Relaxed structures: WTiCrC3

The Ti and W atoms of WTiCrC3 were arranged in different patterns on the sites that they share. All patterns used one cell of 12 atoms with 4 of these sites, and the atoms and the lattice relaxed.

WTiCrC3 (P3m1), spin-polarized, relaxed in PBEsol (our DFT code):
{"group": "P3m1", "cell": {"a": 2.86, "c": 8.141}, "sites": [["C", "1b", "1/3", "2/3", 0.1478], ["C", "1b", "1/3", "2/3", 0.5038], ["C", "1b", "1/3", "2/3", 0.8485], ["Cr", "1a", 0, 0, 0.0021], ["Ti", "1a", 0, 0, 0.3268], ["W", "1a", 0, 0, 0.671]]}

WTiCrC3 (P3m1), spin-polarized, relaxed in r2SCAN (VASP):
{"group": "P3m1", "cell": {"a": 2.887, "c": 8.174}, "sites": [["C", "1b", "1/3", "2/3", 0.1521], ["C", "1b", "1/3", "2/3", 0.4955], ["C", "1b", "1/3", "2/3", 0.8524], ["Cr", "1a", 0, 0, 0.9979], ["Ti", "1a", 0, 0, 0.6731], ["W", "1a", 0, 0, 0.329]]}

WTiCrC3 (P-6m2), P-6m2 order with 14% unlike pairs, spin-polarized, relaxed in r2SCAN (VASP):
{"group": "P-6m2", "cell": {"a": 2.887, "c": 16.35}, "sites": [["C", "2h", "1/3", "2/3", 0.0738], ["C", "2h", "1/3", "2/3", 0.2516], ["C", "2h", "1/3", "2/3", 0.4238], ["Cr", "1a", 0, 0, 0], ["Cr", "1b", 0, 0, 0.5], ["Ti", "2g", 0, 0, 0.1625], ["W", "2g", 0, 0, 0.3348]]}

WTiCrC3 (P-6m2), P-6m2 order with 0% unlike pairs, spin-polarized, relaxed in PBEsol (our DFT code):
{"group": "P-6m2", "cell": {"a": 2.864, "c": 16.23}, "sites": [["C", "1c", "1/3", "2/3", 0], ["C", "1d", "1/3", "2/3", 0.5], ["C", "2h", "1/3", "2/3", 0.1746], ["C", "2h", "1/3", "2/3", 0.3252], ["Cr", "2g", 0, 0, 0.2466], ["Ti", "2g", 0, 0, 0.0833], ["W", "2g", 0, 0, 0.4121]]}

WTiCrC3 (P-6m2), P-6m2 order with 0% unlike pairs, spin-polarized, relaxed in r2SCAN (VASP):
{"group": "P-6m2", "cell": {"a": 2.891, "c": 16.284}, "sites": [["C", "1c", "1/3", "2/3", 0], ["C", "1d", "1/3", "2/3", 0.5], ["C", "2h", "1/3", "2/3", 0.1746], ["C", "2h", "1/3", "2/3", 0.3257], ["Cr", "2g", 0, 0, 0.2464], ["Ti", "2g", 0, 0, 0.0834], ["W", "2g", 0, 0, 0.4121]]}
